Tetragonal YAg2InH8 from first principles

YAg2InH8 was modelled from YAg2AlH8 (I-4; itself made from NaAlH4 by substitution) by replacing Al by In.

GPAW relaxed the cell in PBEsol, with GPAW's PBE PAW data sets, plane waves to 550 eV, Gaussian smearing of 0.02 eV. A copy was also relaxed with the machine-learned potential PET-MAD-S 1.6.

Computing times, on virtual CPUs of a shared server
Method | k-points | One run
PBEsol (GPAW) | 6×6×6 | 2.4 min on 2 CPUs
PET-MAD-S 1.6 | n/a | under 1 s on 1 CPU
One run is the wall time to compute the 12-atom cell from scratch, at fixed geometry with those k-points, plus any analysis of its bands, orbitals and charges, which differs between methods.

A machine-learned potential finds that this structure, once disturbed, distorts and gains at least 14 meV per atom.

Tetragonal, I-4 (No. 82), with a = 4.813 Å, c = 10.782 Å
H 8g (0.351, 0.190, 0.0750), 8g (0.273, 0.338, 0.3401)
In 2b (0, 0, 1/2)
Y 2d (1/2, 0, 1/4)
Ag 2c (0, 1/2, 1/4), 2a (0, 0, 0)

Y has 8 H at 2.19 to 2.22 Å; In has 4 H at 1.84 Å.

At 0 K, PET-MAD-S 1.6 finds almost no stiffness against one strain. In PBEsol it is unstable against its elements.

Property | PBEsol | PET-MAD-S 1.6
Formation energy (eV/atom) | 0.048 | 0.077
Volume per atom (Å³) | 10.41 | 10.95

It has no band gap in PBEsol.